Crystal record: Al2YSc3O9 (P3m1)

This crystal was modelled from La2YSc3O9 (P3m1; itself made from La2O3 by substitution) by replacing La by Al.

Structure relaxed by r2SCAN in the program VASP. Also run on that structure: the hybrid HSE06 (VASP). Relaxed separately: PBEsol (VASP).

Computing times, on virtual CPUs of a shared Intel Xeon server
Method | k-points | One run
r2SCAN (VASP) | 9×9×2 | 3 min on 2 CPUs
PBEsol (VASP) | 9×9×2 | 3.2 min on 1 CPU
mBJ (VASP) | 9×9×2 | 6.6 min on 1 CPU
HSE06 (VASP) | 5×5×1 | 13 min on 4 CPUs
One run is the wall time to compute the 15-atom cell from scratch, at fixed geometry with those k-points, plus any analysis of its bands, orbitals and charges, which differs between methods.

A machine-learned potential finds that this structure, once disturbed, distorts and gains at least 196 meV per atom.

Property | r2SCAN | HSE06 | PBEsol
Band gap (eV) | 3.27 | 4.49 | 2.90
Formation energy (eV/atom) | −3.372 | n/a | −3.191
Volume per atom (Å³) | 10.74 | n/a | 10.61
Harmonic-mean electron mass (m_e) | 1.239 | n/a | 1.244
Harmonic-mean hole mass (m_e) | 2.92 | n/a | 2.14

In r2SCAN the gap is indirect; the valence edge is mainly O p; the conduction edge is mainly Sc d.

At 0 K, the machine-learned potential MACE-MPA-0 finds it unstable, with imaginary vibration at the zone centre (down to 224i cm⁻¹).

The crystal is trigonal (P3m1). Its primitive cell in extended XYZ format, in Å:
15
Lattice="3.3 0 0 -1.65 2.8579 0 0 0 17.0822" pbc="T T T"
O 0 0 2.162
O 1.65 0.953 3.82
O 0 1.905 0.105
O 0 0 7.351
O 1.65 0.953 9.029
O 0 1.905 5.56
O 0 0 13.431
O 1.65 0.953 15.152
O 0 1.905 11.382
Sc 1.65 0.953 1.598
Sc 0 0 15.853
Sc 1.65 0.953 12.887
Y 0 0 9.915
Al 0 0 4.336
Al 1.65 0.953 6.993

Y has 7 O at 2.10 to 2.56 Å; Sc has 7 O at 1.98 to 2.43 Å; Al has 7 O at 1.94 to 2.38 Å.